Relaxed structures: VWFe2

The outermost plane of Fe on both faces of a (110) film of VWFe2 was replaced by Mn, Ni or Ru. The film has 16 atoms in its cell. They relaxed, at the in-plane lattice that an earlier step gave it.

A (110) film of VWFe2, about 8 Å thick, relaxed in PBEsol:
16
Lattice="6.3819 0 0 0 3.8772 0 0 0 18.8211" pbc="T T F"
V 0 1.939 6.339
Fe 1.445 0 6.608
Fe 4.936 0 6.608
W 3.191 1.939 6.666
V 0 0 8.372
Fe 1.349 1.939 8.439
Fe 5.033 1.939 8.439
W 3.191 0 8.504
W 3.191 1.939 10.317
Fe 1.349 0 10.382
Fe 5.033 0 10.382
V 0 1.939 10.449
W 3.191 0 12.155
Fe 1.445 1.939 12.213
Fe 4.936 1.939 12.213
V 0 0 12.482

A (110) film of VWFe2, about 8 Å thick, relaxed in r2SCAN:
16
Lattice="6.3819 0 0 0 3.8772 0 0 0 18.8211" pbc="T T F"
V 0 1.939 6.305
Fe 1.444 0 6.591
Fe 4.938 0 6.591
W 3.191 1.939 6.638
V 0 0 8.363
Fe 1.344 1.939 8.433
Fe 5.038 1.939 8.433
W 3.191 0 8.499
W 3.191 1.939 10.322
Fe 1.344 0 10.388
Fe 5.038 0 10.388
V 0 1.939 10.458
W 3.191 0 12.184
Fe 1.444 1.939 12.231
Fe 4.938 1.939 12.231
V 0 0 12.516

A (110) film of VWFe2, about 8 Å thick, with Mn for the outermost Fe, spin-polarized, relaxed in PBEsol (doubtful):
16
Lattice="6.3819 0 0 0 3.8772 0 0 0 19.143" pbc="T T F"
V 0 1.939 6.468
Mn 1.487 0 6.672
Mn 4.895 0 6.672
W 3.191 1.939 6.818
V 0 0 8.528
Fe 1.343 1.939 8.608
Fe 5.039 1.939 8.608
W 3.191 0 8.678
Fe 1.343 0 10.535
Fe 5.039 0 10.535
W 3.191 1.939 10.465
V 0 1.939 10.616
W 3.191 0 12.325
Mn 1.487 1.939 12.471
Mn 4.895 1.939 12.471
V 0 0 12.675

A (110) film of VWFe2, about 8 Å thick, with Mn for the outermost Fe, spin-polarized, relaxed in r2SCAN (doubtful):
16
Lattice="6.3819 0 0 0 3.8772 0 0 0 19.143" pbc="T T F"
V 0 1.939 6.276
Mn 1.51 0 6.437
Mn 4.872 0 6.437
W 3.191 1.939 6.495
V 0 0 8.503
W 3.191 0 8.531
Fe 1.461 1.939 8.506
Fe 4.921 1.939 8.506
Fe 1.461 0 10.637
Fe 4.921 0 10.637
V 0 1.939 10.64
W 3.191 1.939 10.612
W 3.191 0 12.648
Mn 1.51 1.939 12.706
Mn 4.872 1.939 12.706
V 0 0 12.867

A (110) film of VWFe2, about 8 Å thick, with Ni for the outermost Fe, relaxed in PBEsol:
16
Lattice="6.3819 0 0 0 3.8772 0 0 0 19.143" pbc="T T F"
V 0 1.939 6.496
Ni 1.352 0 6.782
Ni 5.03 0 6.782
W 3.191 1.939 6.853
Fe 1.322 1.939 8.54
Fe 5.06 1.939 8.54
V 0 0 8.604
W 3.191 0 8.587
V 0 1.939 10.539
Fe 1.322 0 10.603
Fe 5.06 0 10.603
W 3.191 1.939 10.556
W 3.191 0 12.29
Ni 1.352 1.939 12.361
Ni 5.03 1.939 12.361
V 0 0 12.647

A (110) film of VWFe2, about 8 Å thick, with Ni for the outermost Fe, relaxed in r2SCAN:
16
Lattice="6.3819 0 0 0 3.8772 0 0 0 19.143" pbc="T T F"
V 0 1.939 6.463
Ni 1.338 0 6.764
Ni 5.044 0 6.764
W 3.191 1.939 6.834
Fe 1.323 1.939 8.54
Fe 5.059 1.939 8.54
V 0 0 8.594
W 3.191 0 8.574
V 0 1.939 10.549
Fe 1.323 0 10.603
Fe 5.059 0 10.603
W 3.191 1.939 10.569
W 3.191 0 12.309
Ni 1.338 1.939 12.379
Ni 5.044 1.939 12.379
V 0 0 12.68

A (110) film of VWFe2, about 8 Å thick, with Ru for the outermost Fe, relaxed in PBEsol:
16
Lattice="6.3819 0 0 0 3.8772 0 0 0 19.143" pbc="T T F"
V 0 1.939 6.376
Ru 1.485 0 6.614
Ru 4.897 0 6.614
W 3.191 1.939 6.773
V 0 0 8.551
Fe 1.34 1.939 8.596
Fe 5.042 1.939 8.596
W 3.191 0 8.683
Fe 1.34 0 10.547
Fe 5.042 0 10.547
W 3.191 1.939 10.46
V 0 1.939 10.592
W 3.191 0 12.37
Ru 1.485 1.939 12.529
Ru 4.897 1.939 12.529
V 0 0 12.767

A (110) film of VWFe2, about 8 Å thick, with Ru for the outermost Fe, relaxed in r2SCAN:
16
Lattice="6.3819 0 0 0 3.8772 0 0 0 19.143" pbc="T T F"
V 0 1.939 6.335
Ru 1.484 0 6.598
Ru 4.898 0 6.598
W 3.191 1.939 6.758
V 0 0 8.539
Fe 1.336 1.939 8.591
Fe 5.046 1.939 8.591
W 3.191 0 8.681
W 3.191 1.939 10.462
Fe 1.336 0 10.552
Fe 5.046 0 10.552
V 0 1.939 10.604
W 3.191 0 12.385
Ru 1.484 1.939 12.545
Ru 4.898 1.939 12.545
V 0 0 12.808
